Relaxed structures from a DFT study of B on Al's site in AlP (F-43m); neutral

They can include metastable forms, forms that only their symmetry keeps from distorting, and reference structures, such as a clean host or a free molecule. Many lattices were held, and may come from another functional.

A supercell with the defect (31 Al, 1 B and 32 P atoms), relaxed in r2SCAN:
64
Lattice="0 10.945 0 -10.945 0 0 0 0 10.945" pbc="T T T"
Al -5.472 0 0
B 0 0.001 0
Al -2.68 2.681 0.007
Al -5.472 5.473 0
Al 0 5.473 0
Al -8.264 8.265 0.007
P -9.741 1.204 1.205
P -1.205 9.74 1.205
P -4.105 1.367 1.368
P -6.869 4.076 1.357
P -1.368 4.104 1.368
P -9.578 6.84 1.368
P -4.077 6.868 1.357
P -6.841 9.577 1.368
Al -2.68 0.008 2.68
Al -5.479 2.735 2.734
Al -0.007 2.681 2.68
Al -8.21 5.466 2.734
Al -2.734 5.48 2.734
Al -5.465 8.211 2.734
Al -10.937 8.265 2.68
Al -8.264 10.938 2.68
P -6.869 1.356 4.077
P -1.368 1.367 4.105
P -9.589 4.076 4.077
P -4.104 4.103 4.104
P -6.842 6.841 4.104
P -1.357 6.868 4.077
P -9.578 9.577 4.105
P -4.077 9.588 4.077
Al -5.472 0 5.472
Al 0 0 5.472
Al -8.21 2.735 5.465
Al -2.734 2.735 5.479
Al -5.472 5.473 5.472
Al 0 5.473 5.472
Al -8.21 8.211 5.479
Al -2.734 8.211 5.465
P -9.578 1.367 6.841
P -6.842 4.103 6.842
P -4.104 6.841 6.842
P -1.368 9.577 6.841
P -4.077 1.356 6.869
P -1.357 4.076 6.869
P -9.589 6.868 6.869
P -6.869 9.588 6.869
Al -5.465 2.735 8.21
Al -8.21 5.48 8.21
Al -2.734 5.466 8.21
Al -5.479 8.211 8.21
Al -8.264 0.008 8.264
Al -10.937 2.681 8.264
Al -0.007 8.265 8.264
Al -2.68 10.938 8.264
P -6.841 1.367 9.578
P -9.578 4.104 9.578
P -4.077 4.076 9.589
P -1.368 6.84 9.578
P -6.869 6.868 9.589
P -4.105 9.577 9.578
P -1.205 1.204 9.741
P -9.741 9.74 9.741
Al -8.264 2.681 10.937
Al -2.68 8.265 10.937

A supercell with the defect (107 Al, 1 B and 108 P atoms), relaxed in r2SCAN:
216
Lattice="0 16.4175 0 -16.4175 0 0 0 0 16.4175" pbc="T T T"
Al -10.948 0 0
Al -5.47 0 0
B 0 0.001 -0.001
Al -8.209 2.734 0
Al -2.673 2.673 0.009
Al -10.968 5.449 0.001
Al -5.449 5.449 -0.001
Al 0 5.47 0
Al -13.684 8.209 0
Al -8.209 8.209 0
Al -2.734 8.209 0
Al 0 10.948 0
Al -10.968 10.968 -0.001
Al -5.449 10.968 0.001
Al -13.744 13.745 0.009
Al -8.209 13.684 0
P -15.218 1.199 1.2
P -1.199 15.219 1.199
P -9.579 1.367 1.367
P -4.101 1.366 1.366
P -12.357 4.061 1.357
P -6.838 4.101 1.366
P -1.366 4.101 1.366
P -15.05 6.839 1.367
P -9.588 6.83 1.363
P -4.101 6.837 1.366
P -12.317 9.58 1.366
P -6.83 9.588 1.362
P -1.367 9.578 1.367
P -15.051 12.316 1.366
P -9.58 12.316 1.366
P -4.061 12.356 1.356
P -6.839 15.05 1.368
P -12.316 15.051 1.366
Al -8.209 0 2.734
Al -2.673 0.009 2.673
Al -10.959 2.729 2.729
Al -5.469 2.735 2.735
Al -0.009 2.673 2.673
Al -13.688 5.458 2.729
Al -8.211 5.47 2.733
Al -2.735 5.469 2.735
Al -10.948 8.207 2.733
Al -5.47 8.211 2.732
Al 0 8.209 2.734
Al -13.683 10.949 2.735
Al -8.206 10.948 2.733
Al -2.729 10.96 2.729
Al -16.409 13.745 2.673
Al -10.949 13.683 2.735
Al -5.458 13.688 2.729
Al -13.744 16.409 2.673
P -12.357 1.356 4.061
P -6.838 1.366 4.101
P -1.366 1.366 4.101
P -15.061 4.061 4.061
P -9.584 4.098 4.098
P -4.104 4.104 4.104
P -12.32 6.834 4.098
P -6.841 6.841 4.101
P -1.366 6.837 4.101
P -15.051 9.58 4.101
P -9.577 9.577 4.101
P -4.098 9.584 4.098
P -12.314 12.313 4.104
P -6.834 12.32 4.098
P -1.356 12.356 4.061
P -15.051 15.051 4.101
P -9.58 15.051 4.101
P -4.061 15.061 4.061
Al -10.968 0.001 5.449
Al -5.449 -0.001 5.449
Al 0.001 5.449 5.449
Al -0.001 10.968 5.449
Al 0 0 5.47
Al -13.688 2.729 5.458
Al -8.211 2.733 5.47
Al -2.735 2.735 5.469
Al -10.948 5.469 5.469
Al -5.472 5.472 5.472
Al -13.685 8.207 5.469
Al -8.209 8.209 5.471
Al -2.732 8.211 5.47
Al -10.945 10.945 5.472
Al -5.469 10.948 5.469
Al -13.683 13.683 5.469
Al -8.206 13.685 5.469
Al -2.729 13.688 5.458
P -15.05 1.367 6.839
P -9.588 1.362 6.83
P -4.101 1.366 6.838
P -12.32 4.098 6.834
P -6.841 4.101 6.841
P -1.366 4.101 6.838
P -15.055 6.83 6.83
P -9.579 6.839 6.839
P -4.101 6.841 6.841
P -12.317 9.577 6.841
P -6.839 9.578 6.839
P -1.362 9.588 6.83
P -15.051 12.316 6.838
P -9.577 12.317 6.841
P -4.098 12.32 6.834
P -12.317 15.051 6.838
P -6.83 15.055 6.83
P -1.367 15.05 6.839
Al -13.684 0 8.209
Al -8.209 0 8.209
Al -2.734 0 8.209
Al -10.948 2.733 8.207
Al -5.469 2.733 8.211
Al 0 2.734 8.209
Al -13.685 5.47 8.206
Al -8.209 5.471 8.209
Al -2.732 5.47 8.211
Al -10.946 8.209 8.209
Al -5.471 8.209 8.209
Al 0 8.209 8.209
Al -13.685 10.948 8.211
Al -8.209 10.947 8.209
Al -2.732 10.948 8.207
Al -10.948 13.685 8.211
Al -5.47 13.685 8.207
Al 0 13.684 8.209
P -12.317 1.366 9.58
P -6.83 1.362 9.588
P -1.367 1.367 9.579
P -15.051 4.101 9.58
P -9.577 4.101 9.577
P -4.098 4.098 9.584
P -12.317 6.841 9.577
P -6.839 6.839 9.579
P -1.363 6.83 9.588
P -15.055 9.588 9.588
P -9.579 9.578 9.579
P -4.101 9.577 9.577
P -12.32 12.32 9.584
P -6.841 12.317 9.577
P -1.366 12.316 9.58
P -15.05 15.05 9.579
P -9.588 15.055 9.588
P -4.101 15.051 9.58
Al 0 0 10.948
Al -13.683 2.735 10.949
Al -8.207 2.733 10.948
Al -10.945 5.472 10.945
Al -5.469 5.469 10.948
Al -13.685 8.211 10.948
Al -8.209 8.209 10.947
Al -2.732 8.207 10.948
Al -10.948 10.948 10.948
Al -5.472 10.945 10.945
Al -8.211 13.685 10.948
Al -2.735 13.683 10.948
Al -10.968 -0.001 10.968
Al -5.449 0.001 10.968
Al -2.729 2.729 10.959
Al -0.001 5.449 10.968
Al 0.001 10.968 10.968
Al -13.688 13.688 10.959
P -15.051 1.366 12.317
P -9.58 1.366 12.317
P -12.314 4.104 12.314
P -6.834 4.098 12.32
P -15.051 6.837 12.317
P -9.577 6.841 12.317
P -4.098 6.834 12.32
P -12.32 9.584 12.32
P -6.841 9.577 12.317
P -1.366 9.58 12.317
P -9.584 12.32 12.32
P -4.104 12.313 12.314
P -6.838 15.051 12.317
P -1.366 15.051 12.316
P -4.061 1.356 12.357
P -1.357 4.061 12.357
P -15.061 12.356 12.357
P -12.357 15.061 12.357
Al -13.744 0.008 13.744
Al -8.209 0 13.684
Al -16.409 2.673 13.744
Al -10.949 2.735 13.683
Al -5.458 2.729 13.688
Al -13.683 5.469 13.683
Al -8.207 5.47 13.685
Al -2.729 5.458 13.688
Al -10.948 8.211 13.685
Al -5.469 8.207 13.685
Al 0 8.209 13.684
Al -8.211 10.948 13.685
Al -2.735 10.949 13.683
Al -13.688 10.959 13.688
Al -10.959 13.688 13.688
Al -5.469 13.683 13.683
Al -0.009 13.745 13.744
Al -2.673 16.409 13.744
P -12.317 1.366 15.051
P -6.839 1.367 15.05
P -15.051 4.101 15.051
P -9.58 4.101 15.051
P -4.061 4.061 15.061
P -12.317 6.837 15.051
P -6.83 6.83 15.055
P -1.367 6.839 15.05
P -15.05 9.578 15.05
P -9.588 9.588 15.055
P -4.101 9.58 15.051
P -6.838 12.316 15.051
P -1.366 12.316 15.051
P -12.357 12.356 15.061
P -9.579 15.05 15.05
P -4.101 15.051 15.051
P -1.2 1.199 15.218
P -15.218 15.218 15.218
Al -13.744 2.673 16.409
Al -2.673 13.745 16.409

A supercell with the defect (31 Al, 1 B and 32 P atoms), relaxed in HSE06 with r2SCAN's correction to the forces for the k-mesh:
64
Lattice="0 10.9393 0 -10.9393 0 0 0 0 10.9393" pbc="T T T"
Al -5.469 0 -0.001
B 0.001 0.001 -0.001
Al -2.677 2.678 0.007
Al -5.469 5.47 0
Al 0 5.47 -0.001
Al -8.262 8.263 0.007
P -9.742 1.198 1.199
P -1.199 9.741 1.199
P -4.102 1.366 1.367
P -6.866 4.073 1.355
P -1.367 4.101 1.367
P -9.573 6.837 1.367
P -4.074 6.865 1.355
P -6.838 9.572 1.367
Al -2.677 0.008 2.677
Al -5.476 2.733 2.732
Al -0.007 2.678 2.677
Al -8.206 5.463 2.732
Al -2.732 5.477 2.732
Al -5.462 8.207 2.732
Al -10.931 8.263 2.677
Al -8.262 10.932 2.677
P -6.866 1.355 4.074
P -1.367 1.366 4.102
P -9.585 4.073 4.074
P -4.102 4.101 4.102
P -6.838 6.837 4.102
P -1.356 6.865 4.074
P -9.573 9.572 4.102
P -4.074 9.584 4.074
Al -5.469 0 5.469
Al 0 0 5.469
Al -8.206 2.733 5.462
Al -2.732 2.733 5.476
Al -5.469 5.47 5.469
Al 0 5.47 5.469
Al -8.206 8.207 5.476
Al -2.732 8.207 5.462
P -9.573 1.366 6.838
P -6.838 4.101 6.838
P -4.102 6.837 6.838
P -1.367 9.572 6.838
P -4.074 1.355 6.866
P -1.355 4.073 6.866
P -9.585 6.865 6.866
P -6.866 9.584 6.866
Al -5.462 2.733 8.206
Al -8.206 5.477 8.206
Al -2.732 5.463 8.206
Al -5.476 8.207 8.206
Al -8.262 0.008 8.262
Al -10.931 2.678 8.262
Al -0.007 8.263 8.262
Al -2.677 10.932 8.262
P -6.838 1.366 9.573
P -9.573 4.101 9.573
P -4.074 4.073 9.585
P -1.367 6.837 9.573
P -6.866 6.865 9.585
P -4.102 9.572 9.573
P -1.199 1.198 9.742
P -9.742 9.74 9.742
Al -8.262 2.678 10.931
Al -2.677 8.263 10.931

A supercell with the defect (31 Al, 1 B and 32 P atoms), relaxed in PBEsol with r2SCAN's correction to the forces for the k-mesh:
64
Lattice="0 10.9427 0 -10.9427 0 0 0 0 10.9427" pbc="T T T"
Al -5.471 0.001 -0.001
Al -2.675 2.676 0.006
Al -5.471 5.472 -0.001
Al 0.001 5.472 -0.001
Al -8.267 8.268 0.006
P -9.75 1.193 1.195
P -1.192 9.75 1.192
P -4.104 1.367 1.368
P -6.87 4.073 1.355
P -1.368 4.103 1.368
P -9.576 6.839 1.368
P -4.074 6.869 1.354
P -6.84 9.575 1.368
Al -2.675 0.007 2.675
Al -5.478 2.734 2.734
Al -0.006 2.676 2.675
Al -8.209 5.464 2.734
Al -2.733 5.479 2.733
Al -5.463 8.209 2.733
Al -10.936 8.268 2.675
Al -8.266 10.937 2.675
P -6.87 1.354 4.074
P -1.368 1.367 4.104
P -9.589 4.073 4.074
P -4.103 4.102 4.103
P -6.84 6.839 4.103
P -1.354 6.869 4.074
P -9.576 9.575 4.104
P -4.074 9.588 4.074
Al -5.471 0.001 5.471
Al 0.001 0.001 5.471
Al -8.209 2.734 5.464
Al -2.734 2.734 5.478
Al -5.471 5.472 5.471
Al 0.001 5.472 5.471
Al -8.209 8.209 5.478
Al -2.733 8.209 5.463
P -9.576 1.367 6.84
P -6.84 4.102 6.84
P -4.103 6.839 6.84
P -1.368 9.575 6.84
P -4.074 1.354 6.87
P -1.355 4.073 6.87
P -9.589 6.869 6.87
P -6.87 9.588 6.87
Al -5.464 2.734 8.209
Al -8.209 5.479 8.209
Al -2.734 5.464 8.209
Al -5.478 8.209 8.209
Al -8.267 0.006 8.267
Al -10.937 2.676 8.267
Al -0.006 8.267 8.266
Al -2.675 10.937 8.266
P -6.84 1.367 9.576
P -9.576 4.102 9.576
P -4.074 4.073 9.589
P -1.368 6.839 9.576
P -6.87 6.869 9.589
P -4.104 9.575 9.576
P -1.195 1.193 9.75
P -9.75 9.748 9.75
B -10.941 0.002 10.941
Al -8.267 2.676 10.937
Al -2.674 8.268 10.936
